Relaxed structures: Fe5Al8

In Fe5Al8, one Al atom in 16 (12-fold site) was replaced by As or Tl. All runs used one cell of 26 atoms, in which the atoms and the lattice relaxed.

As substituting for Al (12-fold site) in Fe5Al8 (I-43m), 1 in 16, spin-polarized, relaxed in r2SCAN:
{"group": "R3m", "cell": {"a": 12.367, "c": 7.724}, "sites": [["Al", "9b", 0.0816, 0.1633, 0.5648], ["Al", "9b", 0.1474, 0.0737, 0.0818], ["Al", "9b", 0.2154, 0.4308, 0.063], ["Al", "18c", 0.034, 0.3372, 0.6722], ["As", "3a", 0, 0, 0.819], ["Fe", "3a", 0, 0, 0.3317], ["Fe", "9b", 0.0957, 0.5479, 0.9089], ["Fe", "9b", 0.1088, 0.5544, 0.558], ["Fe", "9b", 0.2137, 0.4274, 0.4289]]}

As substituting for Al (12-fold site) in Fe5Al8 (I-43m), 1 in 16, spin-polarized, relaxed in PBEsol:
{"group": "R3m", "cell": {"a": 12.259, "c": 7.664}, "sites": [["Al", "9b", 0.0821, 0.1641, 0.564], ["Al", "9b", 0.1465, 0.0733, 0.0816], ["Al", "9b", 0.2148, 0.4297, 0.0616], ["Al", "18c", 0.0343, 0.3374, 0.6738], ["As", "3a", 0, 0, 0.8157], ["Fe", "3a", 0, 0, 0.3325], ["Fe", "9b", 0.0942, 0.5471, 0.9129], ["Fe", "9b", 0.1083, 0.5541, 0.5555], ["Fe", "9b", 0.2141, 0.4282, 0.4274]]}

As substituting for Al (12-fold site) in Fe5Al8 (I-43m), 1 in 16, spin-polarized, relaxed in HSE06 (doubtful):
{"group": "R3m", "cell": {"a": 12.644, "c": 7.877}, "sites": [["Al", "9b", 0.0835, 0.167, 0.5634], ["Al", "9b", 0.1454, 0.0727, 0.078], ["Al", "9b", 0.2158, 0.4317, 0.0654], ["Al", "18c", 0.0331, 0.3376, 0.6752], ["As", "3a", 0, 0, 0.8173], ["Fe", "3a", 0, 0, 0.3303], ["Fe", "9b", 0.0983, 0.5492, 0.9064], ["Fe", "9b", 0.1073, 0.5536, 0.557], ["Fe", "9b", 0.2145, 0.4291, 0.4303]]}

Tl substituting for Al (12-fold site) in Fe5Al8 (I-43m), 1 in 16, spin-polarized, relaxed in r2SCAN:
{"group": "R3m", "cell": {"a": 12.62, "c": 7.57}, "sites": [["Al", "9b", 0.1026, 0.2051, 0.5515], ["Al", "9b", 0.1407, 0.0703, 0.0664], ["Al", "9b", 0.2188, 0.4376, 0.0567], ["Al", "18c", 0.0351, 0.3468, 0.709], ["Fe", "3a", 0, 0, 0.3357], ["Fe", "9b", 0.095, 0.5475, 0.8979], ["Fe", "9b", 0.1038, 0.5519, 0.5598], ["Fe", "9b", 0.2104, 0.4207, 0.4218], ["Tl", "3a", 0, 0, 0.748]]}

Tl substituting for Al (12-fold site) in Fe5Al8 (I-43m), 1 in 16, spin-polarized, relaxed in PBEsol:
{"group": "R3m", "cell": {"a": 12.522, "c": 7.526}, "sites": [["Al", "9b", 0.1014, 0.2028, 0.5513], ["Al", "9b", 0.1405, 0.0702, 0.0664], ["Al", "9b", 0.2183, 0.4367, 0.0561], ["Al", "18c", 0.0356, 0.3464, 0.7078], ["Fe", "3a", 0, 0, 0.3366], ["Fe", "9b", 0.0951, 0.5475, 0.8995], ["Fe", "9b", 0.1026, 0.5513, 0.5587], ["Fe", "9b", 0.2096, 0.4193, 0.4231], ["Tl", "3a", 0, 0, 0.7514]]}

Tl substituting for Al (12-fold site) in Fe5Al8 (I-43m), 1 in 16, spin-polarized, relaxed in HSE06 (doubtful):
{"group": "R3m", "cell": {"a": 13.023, "c": 7.646}, "sites": [["Al", "9b", 0.1036, 0.2072, 0.5502], ["Al", "9b", 0.1352, 0.0676, 0.0635], ["Al", "9b", 0.2175, 0.435, 0.0541], ["Al", "18c", 0.041, 0.3498, 0.7153], ["Fe", "3a", 0, 0, 0.34], ["Fe", "9b", 0.0969, 0.5484, 0.8929], ["Fe", "9b", 0.1052, 0.5526, 0.562], ["Fe", "9b", 0.2118, 0.4236, 0.4199], ["Tl", "3a", 0, 0, 0.74]]}
